Relaxed structures: Cs3BiBr6

In Cs3BiBr6, every Bi atom was replaced by Sc, In or Sb. Each began in the structure of Cs3BiBr6, and the atoms and the lattice relaxed within its symmetry.

Cs3BiBr6 (Fm-3m), unstable to distortion according to a learned potential, relaxed in r2SCAN (VASP):
{"group": "Fm-3m", "cell": {"a": 12.434}, "sites": [["Bi", "4a", 0, 0, 0], ["Br", "24e", 0, 0, 0.2291], ["Cs", "4b", 0, 0, 0.5], ["Cs", "8c", 0.25, 0.25, 0.25]]}

Cs3BiBr6 (Fm-3m), unstable to distortion according to a learned potential, relaxed in PBEsol (VASP):
{"group": "Fm-3m", "cell": {"a": 12.296}, "sites": [["Bi", "4a", 0, 0, 0], ["Br", "24e", 0, 0, 0.2303], ["Cs", "4b", 0, 0, 0.5], ["Cs", "8c", 0.25, 0.25, 0.25]]}

Cs3BiBr6 (Fm-3m), unstable to distortion according to a learned potential, relaxed in r2SCAN+D4 (VASP):
{"group": "Fm-3m", "cell": {"a": 12.367}, "sites": [["Bi", "4a", 0, 0, 0], ["Br", "24e", 0, 0, 0.2296], ["Cs", "4b", 0, 0, 0.5], ["Cs", "8c", 0.25, 0.25, 0.25]]}

Cs3BiBr6 (Fm-3m), unstable to distortion according to a learned potential, relaxed in LDA (CP2K):
{"group": "Fm-3m", "cell": {"a": 12.098}, "sites": [["Bi", "4a", 0, 0, 0], ["Br", "24e", 0, 0, 0.2326], ["Cs", "4b", 0, 0, 0.5], ["Cs", "8c", 0.25, 0.25, 0.25]]}

Cs3ScBr6 (Fm-3m), unstable to distortion according to a learned potential, relaxed in LDA (CP2K):
{"group": "Fm-3m", "cell": {"a": 11.668}, "sites": [["Br", "24e", 0, 0, 0.2218], ["Cs", "4b", 0, 0, 0.5], ["Cs", "8c", 0.25, 0.25, 0.25], ["Sc", "4a", 0, 0, 0]]}

Cs3InBr6 (Fm-3m), unstable to distortion according to a learned potential, relaxed in r2SCAN (VASP):
{"group": "Fm-3m", "cell": {"a": 12.073}, "sites": [["Br", "24e", 0, 0, 0.2219], ["Cs", "4b", 0, 0, 0.5], ["Cs", "8c", 0.25, 0.25, 0.25], ["In", "4a", 0, 0, 0]]}

Cs3InBr6 (Fm-3m), unstable to distortion according to a learned potential, relaxed in PBEsol (VASP):
{"group": "Fm-3m", "cell": {"a": 11.936}, "sites": [["Br", "24e", 0, 0, 0.2233], ["Cs", "4b", 0, 0, 0.5], ["Cs", "8c", 0.25, 0.25, 0.25], ["In", "4a", 0, 0, 0]]}

Cs3InBr6 (Fm-3m), unstable to distortion according to a learned potential, relaxed in LDA (CP2K):
{"group": "Fm-3m", "cell": {"a": 11.739}, "sites": [["Br", "24e", 0, 0, 0.2249], ["Cs", "4b", 0, 0, 0.5], ["Cs", "8c", 0.25, 0.25, 0.25], ["In", "4a", 0, 0, 0]]}

Cs3SbBr6 (Fm-3m), unstable to distortion according to a learned potential, relaxed in r2SCAN (VASP):
{"group": "Fm-3m", "cell": {"a": 12.316}, "sites": [["Br", "24e", 0, 0, 0.2268], ["Cs", "4b", 0, 0, 0.5], ["Cs", "8c", 0.25, 0.25, 0.25], ["Sb", "4a", 0, 0, 0]]}

Cs3SbBr6 (Fm-3m), unstable to distortion according to a learned potential, relaxed in PBEsol (VASP):
{"group": "Fm-3m", "cell": {"a": 12.177}, "sites": [["Br", "24e", 0, 0, 0.228], ["Cs", "4b", 0, 0, 0.5], ["Cs", "8c", 0.25, 0.25, 0.25], ["Sb", "4a", 0, 0, 0]]}

Cs3SbBr6 (Fm-3m), unstable to distortion according to a learned potential, relaxed in r2SCAN+D4 (VASP):
{"group": "Fm-3m", "cell": {"a": 12.257}, "sites": [["Br", "24e", 0, 0, 0.2274], ["Cs", "4b", 0, 0, 0.5], ["Cs", "8c", 0.25, 0.25, 0.25], ["Sb", "4a", 0, 0, 0]]}

Cs3SbBr6 (Fm-3m), unstable to distortion according to a learned potential, relaxed in LDA (CP2K):
{"group": "Fm-3m", "cell": {"a": 11.991}, "sites": [["Br", "24e", 0, 0, 0.2305], ["Cs", "4b", 0, 0, 0.5], ["Cs", "8c", 0.25, 0.25, 0.25], ["Sb", "4a", 0, 0, 0]]}

Cs3InBr6 (Fm-3m), held on the lattice of Cs3BiBr6, relaxed in r2SCAN (VASP):
{"group": "Fm-3m", "cell": {"a": 12.435}, "sites": [["Br", "24e", 0, 0, 0.218], ["Cs", "4b", 0, 0, 0.5], ["Cs", "8c", 0.25, 0.25, 0.25], ["In", "4a", 0, 0, 0]]}

Cs3InBr6 (Fm-3m), held on the lattice of Cs3BiBr6, relaxed in PBEsol (VASP):
{"group": "Fm-3m", "cell": {"a": 12.296}, "sites": [["Br", "24e", 0, 0, 0.2193], ["Cs", "4b", 0, 0, 0.5], ["Cs", "8c", 0.25, 0.25, 0.25], ["In", "4a", 0, 0, 0]]}

Cs3InBr6 (Fm-3m), held on the lattice of Cs3BiBr6, relaxed in LDA (CP2K):
{"group": "Fm-3m", "cell": {"a": 12.098}, "sites": [["Br", "24e", 0, 0, 0.2212], ["Cs", "4b", 0, 0, 0.5], ["Cs", "8c", 0.25, 0.25, 0.25], ["In", "4a", 0, 0, 0]]}
